Computed properties of In3Ga3PAs5 (P3m1)

The starting structure is that of GaAs (P6_3mc), with 1/6 of the As replaced by P and 1/2 of the Ga replaced by In in one ordered arrangement.

Structure relaxed by PBE in the program VASP. Relaxed separately: the machine-learned potential PET-OMat-S.

Computing times, on virtual CPUs of a shared server
Method | k-points | One run
PBE (VASP) | 7×7×1 | not given
SCAN (GPAW) | 7×7×1 | 3.6 min on 2 CPUs
HSE03 (VASP) | 4×4×1 | not given
PET-OMat-S | n/a | under 1 s on 1 CPU
One run is the wall time to compute the 12-atom cell from scratch, at fixed geometry with those k-points, plus any analysis of its bands, orbitals and charges, which differs between methods.

The formation energy's elemental references include orthorhombic P.

{"space_group": "P3m1 (No. 156)", "abc_angstrom": [4.183, 4.183, 20.739], "angles": [90, 90, 120], "sites": [["P", "1a", 0, 0, 0.6172], ["Ga", "1a", 0, 0, 0.1646], ["Ga", "1a", 0, 0, 0.5014], ["Ga", "1b", 0.3333, 0.6667, 0.005], ["As", "1b", 0.3333, 0.6667, 0.1261], ["As", "1a", 0, 0, 0.2849], ["As", "1b", 0.3333, 0.6667, 0.4628], ["As", "1b", 0.3333, 0.6667, 0.7885], ["As", "1a", 0, 0, 0.9666], ["In", "1b", 0.3333, 0.6667, 0.3338], ["In", "1b", 0.3333, 0.6667, 0.6598], ["In", "1a", 0, 0, 0.8373]]}

At 0 K, PET-OMat-S finds no imaginary vibration in a supercell of 48 atoms.

Property | Method and value
Formation energy (eV/atom) | PBE gives −0.260, PET-OMat-S gives −0.260
Bulk modulus (GPa) | PBE gives 55, PET-OMat-S gives 53